Ti2Ag2InGa (P-6m2)

Ti2Ag2InGa was built from Ti2Pd2InGa (P-6m2) by replacing Pd by Ag.

How was it computed?
r2SCAN: meta-GGA DFT (our DFT code), gave the structure
PBEsol: plane-wave DFT (our DFT code), relaxed for itself

Computing times, on virtual CPUs of a shared AMD EPYC server
Method | k-points | One run
r2SCAN (our DFT code) | 9×9×6 | 42 s on 1 CPU
PBEsol (our DFT code) | 9×9×6 | 29 s on 1 CPU
OFR2 (VASP) | 9×9×6 | not given
SCAN (GPAW) | 9×9×6 | not given
HSE06 (our DFT code) | 7×7×5 | 37 s on 4 CPUs
One run is the wall time to compute the 6-atom cell from scratch, at fixed geometry with those k-points, plus any analysis of its bands, orbitals and charges, which differs between methods.

The plasma energy is the unscreened one, from the bands' slopes on the Fermi surface, which was sampled on a fine grid of its own, and not on the k-mesh. It is not the plasmon's energy, which is shifted by transitions between bands. Among metals that have been measured, Drude fits to optical data mostly come within 10% of such values for simple and noble metals. They are up to about 40% lower for transition metals and their compounds, and lower still for strongly correlated ones. The mean over directions is a root mean square, and can be far from the value in any one direction: here the values in the basal plane and along c differ by a factor of up to 2.2. The resistivity is only the part that phonons cause in a perfect, ordered crystal, by the Boltzmann equation with harmonic phonons and no thermal expansion. In tests, half of 74 compounds measured 1.1 to 2 times r2SCAN's value, or 1.2 to 2.1 times PBEsol's, in part from their defects. A quarter measured more, carbides often several times as much, and a few about a third less than was computed. With a mean free path under about 3 nm a real metal's resistivity begins to saturate. That is left out, and may be why PBEsol puts titanium's and vanadium's about 25% high. The mean over directions is the inverse of the mean conductivity, and is near a polycrystal's value.

Where are the atoms?
{"space_group": "P-6m2 (No. 187)", "abc_angstrom": [4.558, 4.558, 5.84], "angles": [90, 90, 120], "sites": [["Ti", "2g", 0, 0, 0.2408], ["Ga", "1e", 0.6667, 0.3333, 0], ["Ag", "1c", 0.3333, 0.6667, 0], ["Ag", "1f", 0.6667, 0.3333, 0.5], ["In", "1d", 0.3333, 0.6667, 0.5]]}

What does the calculation predict?
Formation energy (eV/atom): r2SCAN gives −0.090, PBEsol gives −0.126
Volume per atom (Å³): r2SCAN gives 17.51, PBEsol gives 17.07
Resistivity from phonons at 300 K (mean over directions), in μΩ cm: PBEsol gives 42.7
Drude plasma energy (mean over directions), in eV: r2SCAN gives 3.92, PBEsol gives 3.92

It has no band gap in r2SCAN, and the states at the Fermi level are mainly Ti d. It has none in HSE06 either.

What is known of its stability?
At 0 K, r2SCAN finds an imaginary vibration in a supercell of 108 atoms, which may only come from too few k-points, though PBEsol finds no imaginary vibration in a supercell of 108 atoms.